Relaxed structures: HfTiSi

In HfTiSi, every Hf atom was replaced by Zr, Nb or Ta. Each began in the structure of HfTiSi, and the atoms and the lattice relaxed within its symmetry.

HfTiSi (Fmmm), relaxed in PBEsol (our DFT code):
{"group": "Fmmm", "cell": {"a": 5.038, "b": 8.761, "c": 9.077}, "sites": [["Hf", "8h", 0, 0.1577, 0], ["Si", "8f", 0.25, 0.25, 0.25], ["Ti", "8i", 0, 0, 0.3463]]}

HfTiSi (Fmmm), relaxed in SOGGA (VASP):
{"group": "Fmmm", "cell": {"a": 5.026, "b": 8.741, "c": 9.062}, "sites": [["Hf", "8h", 0, 0.1577, 0], ["Si", "8f", 0.25, 0.25, 0.25], ["Ti", "8i", 0, 0, 0.3461]]}

HfTiSi (Fmmm), relaxed in r2SCAN+SOC (our DFT code):
{"group": "Fmmm", "cell": {"a": 5.053, "b": 8.856, "c": 9.117}, "sites": [["Hf", "8h", 0, 0.1574, 0], ["Si", "8f", 0.25, 0.25, 0.25], ["Ti", "8i", 0, 0, 0.3461]]}

HfTiSi (Fmmm), relaxed in HSE06 (our DFT code):
{"group": "Fmmm", "cell": {"a": 5.048, "b": 8.866, "c": 9.123}, "sites": [["Hf", "8h", 0, 0.157, 0], ["Si", "8f", 0.25, 0.25, 0.25], ["Ti", "8i", 0, 0, 0.3464]]}

ZrTiSi (Fmmm), relaxed in PBEsol (our DFT code):
{"group": "Fmmm", "cell": {"a": 5.114, "b": 8.696, "c": 9.14}, "sites": [["Si", "8f", 0.25, 0.25, 0.25], ["Ti", "8i", 0, 0, 0.3438], ["Zr", "8h", 0, 0.1552, 0]]}

ZrTiSi (Fmmm), relaxed in SOGGA (VASP):
{"group": "Fmmm", "cell": {"a": 5.101, "b": 8.687, "c": 9.121}, "sites": [["Si", "8f", 0.25, 0.25, 0.25], ["Ti", "8i", 0, 0, 0.3436], ["Zr", "8h", 0, 0.1553, 0]]}

ZrTiSi (Fmmm), relaxed in r2SCAN+SOC (our DFT code):
{"group": "Fmmm", "cell": {"a": 5.129, "b": 8.813, "c": 9.219}, "sites": [["Si", "8f", 0.25, 0.25, 0.25], ["Ti", "8i", 0, 0, 0.344], ["Zr", "8h", 0, 0.1555, 0]]}

ZrTiSi (Fmmm), relaxed in HSE06 (our DFT code):
{"group": "Fmmm", "cell": {"a": 5.104, "b": 8.817, "c": 9.179}, "sites": [["Si", "8f", 0.25, 0.25, 0.25], ["Ti", "8i", 0, 0, 0.3446], ["Zr", "8h", 0, 0.1551, 0]]}

NbTiSi (Fmmm), relaxed in PBEsol (our DFT code):
{"group": "Fmmm", "cell": {"a": 5.007, "b": 8.607, "c": 8.675}, "sites": [["Nb", "8i", 0, 0, 0.1556], ["Si", "8f", 0.25, 0.25, 0.25], ["Ti", "8h", 0, 0.1614, 0.5]]}

NbTiSi (Fmmm), relaxed in SOGGA (VASP):
{"group": "Fmmm", "cell": {"a": 4.99, "b": 8.589, "c": 8.655}, "sites": [["Nb", "8i", 0, 0, 0.1559], ["Si", "8f", 0.25, 0.25, 0.25], ["Ti", "8h", 0, 0.1612, 0.5]]}

NbTiSi (Fmmm), relaxed in r2SCAN+SOC (our DFT code):
{"group": "Fmmm", "cell": {"a": 5.025, "b": 8.665, "c": 8.754}, "sites": [["Nb", "8i", 0, 0, 0.1562], ["Si", "8f", 0.25, 0.25, 0.25], ["Ti", "8h", 0, 0.1619, 0.5]]}

NbTiSi (Fmmm), relaxed in HSE06 (our DFT code):
{"group": "Fmmm", "cell": {"a": 4.998, "b": 8.638, "c": 8.738}, "sites": [["Nb", "8i", 0, 0, 0.1568], ["Si", "8f", 0.25, 0.25, 0.25], ["Ti", "8h", 0, 0.1622, 0.5]]}

TaTiSi (Fmmm), relaxed in PBEsol (our DFT code):
{"group": "Fmmm", "cell": {"a": 4.977, "b": 8.605, "c": 8.678}, "sites": [["Si", "8f", 0.25, 0.25, 0.25], ["Ta", "8i", 0, 0, 0.1571], ["Ti", "8h", 0, 0.1604, 0.5]]}

TaTiSi (Fmmm), relaxed in SOGGA (VASP):
{"group": "Fmmm", "cell": {"a": 4.965, "b": 8.597, "c": 8.661}, "sites": [["Si", "8f", 0.25, 0.25, 0.25], ["Ta", "8i", 0, 0, 0.1573], ["Ti", "8h", 0, 0.1603, 0.5]]}

TaTiSi (Fmmm), relaxed in r2SCAN+SOC (our DFT code):
{"group": "Fmmm", "cell": {"a": 4.991, "b": 8.642, "c": 8.744}, "sites": [["Si", "8f", 0.25, 0.25, 0.25], ["Ta", "8i", 0, 0, 0.1574], ["Ti", "8h", 0, 0.1606, 0.5]]}

TaTiSi (Fmmm), relaxed in HSE06 (our DFT code):
{"group": "Fmmm", "cell": {"a": 4.976, "b": 8.634, "c": 8.741}, "sites": [["Si", "8f", 0.25, 0.25, 0.25], ["Ta", "8i", 0, 0, 0.1575], ["Ti", "8h", 0, 0.1612, 0.5]]}

TaTiSi (Fmmm), held on the lattice of HfTiSi, relaxed in r2SCAN (our DFT code):
{"group": "Fmmm", "cell": {"a": 5.057, "b": 8.854, "c": 9.124}, "sites": [["Si", "8f", 0.25, 0.25, 0.25], ["Ta", "8h", 0, 0.1598, 0], ["Ti", "8i", 0, 0, 0.34]]}

TaTiSi (Fmmm), held on the lattice of HfTiSi, relaxed in PBEsol (our DFT code):
{"group": "Fmmm", "cell": {"a": 5.038, "b": 8.761, "c": 9.077}, "sites": [["Si", "8f", 0.25, 0.25, 0.25], ["Ta", "8h", 0, 0.1598, 0], ["Ti", "8i", 0, 0, 0.3405]]}

TaTiSi (Fmmm), held on the lattice of HfTiSi, relaxed in SOGGA (VASP):
{"group": "Fmmm", "cell": {"a": 5.026, "b": 8.742, "c": 9.062}, "sites": [["Si", "8f", 0.25, 0.25, 0.25], ["Ta", "8h", 0, 0.16, 0], ["Ti", "8i", 0, 0, 0.3406]]}

TaTiSi (Fmmm), held on the lattice of HfTiSi, relaxed in r2SCAN+SOC (our DFT code):
{"group": "Fmmm", "cell": {"a": 5.053, "b": 8.856, "c": 9.117}, "sites": [["Si", "8f", 0.25, 0.25, 0.25], ["Ta", "8h", 0, 0.1599, 0], ["Ti", "8i", 0, 0, 0.3402]]}

TaTiSi (Fmmm), held on the lattice of HfTiSi, relaxed in HSE06 (our DFT code):
{"group": "Fmmm", "cell": {"a": 5.048, "b": 8.866, "c": 9.123}, "sites": [["Si", "8f", 0.25, 0.25, 0.25], ["Ta", "8h", 0, 0.1599, 0], ["Ti", "8i", 0, 0, 0.3395]]}
